Relaxed structures: WTiSi2

In WTiSi2, every W atom was replaced by Mo or Ta. Each began in the structure of WTiSi2, and the atoms and the lattice relaxed within its symmetry.

TaTiSi2 (R-3m), held on the lattice of WTiSi2, relaxed in PBEsol (GPAW):
{"group": "R-3m", "cell": {"a": 3.501, "c": 17.731}, "sites": [["Si", "6c", 0, 0, 0.2475], ["Ta", "3a", 0, 0, 0], ["Ti", "3b", 0, 0, 0.5]]}
